Orthorhombic EuCoAl from first principles

The starting structure is that of DyCoSi (Pnma), with Dy replaced by Eu, and Si replaced by Al.

Method
VASP relaxed the atoms and the lattice in PBE+U, with PBE PAW potentials (Al, Co, Eu), a 520 eV cutoff, Gaussian smearing of 0.1 eV, U = 6 eV on Eu f and 4×6×4 k-points along the computed cell's own vectors. The spins are collinear and spin–orbit coupling is left out, so no moment has an orbital part. An atom's moment is the part within a sphere round it, so the atoms' moments needn't add up to the cell's. In a test, a search of spin orders like the one below ended with antiparallel spins for three in four known antiferromagnets, and with parallel ones for seven in eight ferromagnets.

Computing times, on virtual CPUs of a shared server
Method | k-points | Work | Runs | Total CPU time
PBE+U (VASP) | 4×6×4 | 1 cell of 12 atoms, relaxed | 6 | 26 h
A total includes any relaxation, mostly from another method's geometry, and further runs for band edges, spin states, other properties or references, whose cells and meshes can differ.

The PBE+U formation energy is against the pure elements, each relaxed by the same method, and has no fitted corrections. In a test on known compounds, such values lay typically 0.05 eV per atom from measured enthalpies, and over 0.18 in one case of ten. It doesn't show whether the crystal is stable against other compounds.

Structure
The crystal is orthorhombic (Pnma). Its 12-atom cell in fractional coordinates:
a, b, c = 7.677, 4.574, 6.738 Å; α, β, γ = 90°, 90°, 90°
Al 0.3237 0.75 0.1127
Al 0.6763 0.25 0.8873
Al 0.8237 0.75 0.3873
Al 0.1763 0.25 0.6127
Co 0.3569 0.25 0.9299
Co 0.6431 0.75 0.0701
Co 0.8569 0.25 0.5701
Co 0.1431 0.75 0.4299
Eu 0.97 0.75 0.8228
Eu 0.03 0.25 0.1772
Eu 0.47 0.75 0.6772
Eu 0.53 0.25 0.3228

Spin moments in μB, in the same order of atoms:
PBE+U: 0.01 0.01 0.01 0.01 −0.31 −0.31 −0.31 −0.31 6.74 6.74 6.74 6.74

Results
Property | Method and value
Net spin moment of the 12-atom cell | PBE+U gives 27.88 μB
Formation energy | PBE+U gives −0.089 eV/atom
Volume | PBE+U gives 19.72 Å³ per atom

In PBE+U the state given has antiparallel spins that don't cancel, and no gap or one of under 0.1 eV. Its spins started with sizes of 2.5 μB on Co and 7 μB on Eu. The crystal was first relaxed from a start with the spin of Eu opposed to those of the 3d metals, and two other patterns of signs were then tried at that geometry. The first state is the one given. The nearest other had antiparallel spins that cancel, and lay 18 meV per atom of Eu above it. An order that wasn't tried may lie lower. The relaxation kept the symmetry of the atoms and their starting spins. Any distortions of under 0.02 Å were then averaged out.